Tetragonal LuCoF6 from first principles

The starting structure is that of TbCdF6 (P42/m), with Cd replaced by Co, and Tb replaced by Lu.

VASP relaxed the atoms and the lattice in PBE+U, with PBE PAW potentials (F, Co, Lu_3), a 520 eV cutoff, Gaussian smearing of 0.05 eV, U = 3.32 eV on Co d and 5×5×3 k-points along the computed cell's own vectors. r2SCAN was run once at that geometry, with no U, from the same starting spins. The spins are collinear and spin–orbit coupling is left out, so no moment has an orbital part. An atom's moment is the part within a sphere round it, so the atoms' moments needn't add up to the cell's. In a test, such moments on V to Ni lay typically 0.2 to 0.4 μB from measured ordered moments. In a test, a search of spin orders like the one below ended with antiparallel spins for three in four known antiferromagnets, and with parallel ones for seven in eight ferromagnets.

Computing times, on virtual CPUs of a shared server
Method | k-points | Work | Runs | Total CPU time
PBE+U (VASP) | 5×5×3 | 1 cell of 16 atoms, relaxed | 10 | 62 min
r2SCAN (VASP) | 5×5×3 | 1 cell of 16 atoms, fixed geometry | 1 | 22 min
A total includes any relaxation, mostly from another method's geometry, and further runs for band edges, spin states, other properties or references, whose cells and meshes can differ.

A machine-learned potential finds that the relaxed structure, once disturbed, distorts and gains about 10 meV per atom or more. With the Lu_3 pseudopotential, Lu's bonds to O and F come out up to about 1% shorter than in all-electron runs with the same functional, and volumes up to 4% smaller. The PBE+U formation energy is against the pure elements, each relaxed by the same method but with no U on Co. It includes the fitted corrections of Wang et al. (2021) that the Materials Project uses: −0.462 eV for each F and −1.638 eV for each Co. In a test on known compounds, such values lay typically 0.05 eV per atom from measured enthalpies, and over 0.18 in one case of ten. It doesn't show whether the crystal is stable against other compounds.

Property | Method and value
Net spin moment of the 16-atom cell | PBE+U gives 8.00 μB, r2SCAN gives 8.00 μB
Formation energy | PBE+U gives −3.277 eV/atom
Volume | PBE+U gives 11.71 Å³ per atom

In PBE+U the state given has parallel spins, and a gap at the computed k-points. Its spins started with sizes of 4 μB on Co. The crystal was first relaxed from a start with parallel spins, and one other pattern of signs was then tried at that geometry. The first state is the one given. The other had antiparallel spins that cancel, and lay within 1 meV per atom of Co of it, above or below. So small a difference leaves the true order open. The same was done from low starting moments on Co, which ended 82 meV per atom higher, with no moment on Co. The relaxation kept the symmetry of the atoms and their starting spins. Any distortions of under 0.02 Å were then averaged out. The crystal started in the space group P42/m and ended in P42/mcm.

The crystal is tetragonal, P42/mcm (No. 132), with a = 4.827 Å, c = 8.045 Å. These and the sites are of the conventional cell, and the computed one has 16 atoms.

Element | Site | Position | Spin moment in PBE+U (μB) | Spin moment in r2SCAN (μB)
F | 4i | 0.2960, 0.2960, 0 | 0.09 | 0.10
F | 8o | 0.2108, 0.2108, 0.3444 | 0.11 | 0.12
Co | 2a | 0, 0, 0 | 3.29 | 3.26
Lu | 2d | 1/2, 1/2, 1/4 | 0.05 | 0.04